Computed properties of Li2TiTeO6 (Fm-3m)

Li2TiTeO6 was built from K2TiTeO6 (Fm-3m) by replacing K by Li.

Structure relaxed by r2SCAN in the program VASP. Relaxed separately: the hybrid HSE06 (VASP), PBEsol (VASP) and the machine-learned potential MACE-MPA-0.

Computing times, on virtual CPUs of a shared Intel Xeon server
Method | k-points | One run
r2SCAN (VASP) | 5×5×5 | 72 s on 1 CPU
PBEsol (VASP) | 5×5×5 | 25 s on 1 CPU
mBJ (VASP) | 5×5×5 | 4.1 min on 1 CPU
mBEEF (VASP) | 5×5×5 | 2.8 min on 1 CPU
HSE06 (VASP) | 3×3×3 | 7.9 min on 2 CPUs
DD-r2SCANH (VASP) | 3×3×3 | 4.2 min on 2 CPUs
MACE-MPA-0 | n/a | under 1 s on 1 CPU
One run is the wall time to compute the 10-atom cell from scratch, at fixed geometry with those k-points, plus any analysis of its bands, orbitals and charges, which differs between methods. One run of DD-r2SCANH (VASP) leaves out the run for its permittivity. Semilocal runs correct the energies, forces and stresses of HSE06 (VASP) for a coarse k-mesh, and a single run's time leaves them out.

A machine-learned potential finds that this structure, once disturbed, distorts and gains at least 168 meV per atom. Spin-orbit coupling is left out of the properties listed below, though the crystal holds Te. Optical values are for the mean permittivity over polarisations, from direct transitions, broadened by 0.1 eV or more, and lack excitons, local fields and phonons. They have a k-mesh of their own (10×10×10), which can leave them a few per cent off. For HSE06 they come from its own bands, often on a coarser mesh. The onset of absorption is not the band gap. In tests on known crystals, it was typically 23% too low in PBEsol and 8% too low in r2SCAN, but 9% too high with the hybrid HSE06. In tests on transparent crystals, the index at 589 nm was typically 11% too high in PBEsol and 6% too high in r2SCAN, and 3 or 4% off with the hybrid HSE06. The HSE06 k-mesh is coarse, which can put its gap about 0.05 eV off.

The crystal is cubic (Fm-3m). Its primitive cell in POSCAR format:
Li2TiTeO6
1.0
0 3.8143 3.8143
3.8143 0 3.8143
3.8143 3.8143 0
O Li Ti Te
6 2 1 1
Direct
0.7474 0.2526 0.2526
0.2526 0.7474 0.7474
0.2526 0.7474 0.2526
0.7474 0.2526 0.7474
0.2526 0.2526 0.7474
0.7474 0.7474 0.2526
0.25 0.25 0.25
0.75 0.75 0.75
0 0 0
0.5 0.5 0.5

Ti has 6 O at 1.93 Å; Te has 6 O at 1.89 Å.

Property | r2SCAN | HSE06 | PBEsol | MACE-MPA-0
Band gap (eV) | 2.53 | 3.75 | 1.90 | n/a
Formation energy (eV/atom) | −2.063 | −1.937 | −1.932 | −1.984
Volume per atom (Å³) | 11.10 | 10.96 | 11.17 | 11.51
Onset of strong absorption (10 per μm), in eV | 3.61 | 4.91 | 3.17 | n/a
Reflectance at 589 nm (%) | 14.3 | 10.7 | 17.7 | n/a
Refractive index at 589 nm | 2.22 | 1.97 | 2.45 | n/a

In r2SCAN the gap is nearly direct; the valence edge is mainly O p; the conduction edge is mainly Ti d and Te s.

At 0 K, PBEsol finds it unstable, with imaginary vibration at the zone centre (down to 209i cm⁻¹).